Computed properties of YZnNS (R-3m)

This crystal was built from YZnPS (R-3m) by replacing P by N.

Method
r2SCAN+D3(BJ): meta-GGA DFT (our DFT code), gave the structure
HSE06+D3(BJ): hybrid DFT (our DFT code), relaxed for itself
rVV10: plane-wave DFT (our DFT code), relaxed for itself
PET-OMAD-S+D3(BJ): machine-learned potential, relaxed for itself

Computing times, on virtual CPUs of a shared AMD EPYC server
Method | k-points | One run
r2SCAN+D3(BJ) (our DFT code) | 8×8×8 | 44 s on 1 CPU
rVV10 (our DFT code) | 8×8×8 | 47 s on 1 CPU
r2SCAN+rVV10 (VASP) | 8×8×8 | not given
HLE17 (VASP) | 8×8×8 | not given
DD-RSH-CAM (our DFT code) | 4×4×4 | 64 s on 1 CPU
HSE06+D3(BJ) (our DFT code) | 4×4×4 | 37 s on 1 CPU
PET-OMAD-S+D3(BJ) | n/a | under 1 s on 1 CPU
One run is the wall time to compute the 8-atom cell from scratch, at fixed geometry with those k-points, plus any analysis of its bands, orbitals and charges, which differs between methods. One run of DD-RSH-CAM (our DFT code) leaves out the run for its permittivity. Semilocal runs correct the energies, forces and stresses of HSE06+D3(BJ) (our DFT code) for a coarse k-mesh, and a single run's time leaves them out.

The formation energy's elemental references include the S8 molecule. HSE06+D3(BJ) (our DFT code): In tests on layered crystals, this functional made a layer's own lattice about 1% too small, and put the layers about 3% too close. The HSE06+D3(BJ) k-mesh is coarse, which can put its gap about 0.05 eV off.

Structure
The crystal is trigonal (R-3m). Its primitive cell in fractional coordinates:
a, b, c = 3.68, 3.68, 12.06 Å; α, β, γ = 98.78°, 90°, 60°
N 0.3709 0.2582 0.8873
N 0.6291 0.7418 0.1127
S 0.2101 0.5797 0.3696
S 0.7899 0.4203 0.6304
Zn 0.3118 0.3765 0.0647
Zn 0.6882 0.6235 0.9353
Y 0.0832 0.8335 0.7503
Y 0.9168 0.1665 0.2497

Properties
Property | r2SCAN+D3(BJ) | HSE06+D3(BJ) | rVV10 | PET-OMAD-S+D3(BJ)
Band gap (eV) | 1.28 | 1.94 | 0.76 | n/a
Formation energy (eV/atom) | −1.113 | −1.083 | −0.970 | −1.036
Volume per atom (Å³) | 17.41 | 16.72 | 18.06 | 16.16
Bulk modulus (GPa) | n/a | 61 | 49 | 58
Harmonic-mean electron mass (m_e) | 0.247 | 0.276 | 0.169 | n/a
Harmonic-mean hole mass (m_e) | 0.43 | 0.47 | 1.44 | n/a
Shear modulus (GPa) | n/a | 20 | 12 | 22
Highest TO phonon at Γ (cm⁻¹) | 475 | 497 | 414 | 470

In r2SCAN+D3(BJ) the gap is direct; the valence edge is mainly S p and N p.

Stability
At 0 K, r2SCAN+D3(BJ) finds no imaginary vibration at the zone centre.